Relaxed structures: Li2Sn2Se3

In Li2Sn2Se3, every Sn atom was replaced by Ge or Pb. Each began in the structure of Li2Sn2Se3, and the atoms and the lattice relaxed within its symmetry.

Li2Sn2Se3 (C2/m), relaxed in PBEsol (GPAW):
{"group": "C2/m", "cell": {"a": 12.996, "b": 4.267, "c": 6.635, "beta": 117.02}, "sites": [["Li", "4i", 0.2028, 0, 0.0735], ["Se", "2a", 0, 0, 0], ["Se", "4i", 0.2148, 0, 0.6963], ["Sn", "4i", 0.085, 0.5, 0.3475]]}

Li2Sn2Se3 (C2/m), relaxed in LDA (VASP):
{"group": "C2/m", "cell": {"a": 12.659, "b": 4.219, "c": 6.559, "beta": 116.6}, "sites": [["Li", "4i", 0.2053, 0, 0.0769], ["Se", "2a", 0, 0, 0], ["Se", "4i", 0.2127, 0, 0.697], ["Sn", "4i", 0.0815, 0.5, 0.3477]]}

Li2Sn2Se3 (C2/m), relaxed in r2SCAN (GPAW):
{"group": "C2/m", "cell": {"a": 13.53, "b": 4.297, "c": 6.741, "beta": 117.76}, "sites": [["Li", "4i", 0.1957, 0, 0.0625], ["Se", "2a", 0, 0, 0], ["Se", "4i", 0.2208, 0, 0.7045], ["Sn", "4i", 0.0915, 0.5, 0.3478]]}

Li2Sn2Se3 (C2/m), relaxed in optB88-vdW (SIESTA):
{"group": "C2/m", "cell": {"a": 13.223, "b": 4.357, "c": 6.84, "beta": 116.97}, "sites": [["Li", "4i", 0.2022, 0, 0.0731], ["Se", "2a", 0, 0, 0], ["Se", "4i", 0.2145, 0, 0.7026], ["Sn", "4i", 0.0852, 0.5, 0.3467]]}

Li2Ge2Se3 (C2/m), relaxed in LDA (VASP):
{"group": "C2/m", "cell": {"a": 13.095, "b": 4.052, "c": 6.556, "beta": 119.13}, "sites": [["Ge", "4i", 0.1038, 0.5, 0.8743], ["Li", "4i", 0.1939, 0, 0.3328], ["Se", "2a", 0, 0, 0], ["Se", "4i", 0.2121, 0, 0.7339]]}

Li2Pb2Se3 (C2/m), relaxed in LDA (VASP):
{"group": "C2/m", "cell": {"a": 12.647, "b": 4.272, "c": 6.787, "beta": 116.75}, "sites": [["Li", "4i", 0.208, 0, 0.0816], ["Pb", "4i", 0.0825, 0.5, 0.3431], ["Se", "2a", 0, 0, 0], ["Se", "4i", 0.2058, 0, 0.7029]]}

Li2Pb2Se3 (C2/m), relaxed in optB88-vdW (SIESTA):
{"group": "C2/m", "cell": {"a": 13.176, "b": 4.395, "c": 7.065, "beta": 117.4}, "sites": [["Li", "4i", 0.2055, 0, 0.0784], ["Pb", "4i", 0.0859, 0.5, 0.3418], ["Se", "2a", 0, 0, 0], ["Se", "4i", 0.2062, 0, 0.7057]]}

Li2Pb2Se3 (C2/m), held on the lattice of Li2Sn2Se3, relaxed in PBEsol (GPAW):
{"group": "C2/m", "cell": {"a": 12.996, "b": 4.267, "c": 6.635, "beta": 117.02}, "sites": [["Li", "4i", 0.2029, 0, 0.0763], ["Pb", "4i", 0.0838, 0.5, 0.3489], ["Se", "2a", 0, 0, 0], ["Se", "4i", 0.2121, 0, 0.7037]]}

Li2Pb2Se3 (C2/m), held on the lattice of Li2Sn2Se3, relaxed in LDA (VASP):
{"group": "C2/m", "cell": {"a": 12.66, "b": 4.22, "c": 6.558, "beta": 116.6}, "sites": [["Li", "4i", 0.2053, 0, 0.0798], ["Pb", "4i", 0.0802, 0.5, 0.3488], ["Se", "2a", 0, 0, 0], ["Se", "4i", 0.2098, 0, 0.7048]]}
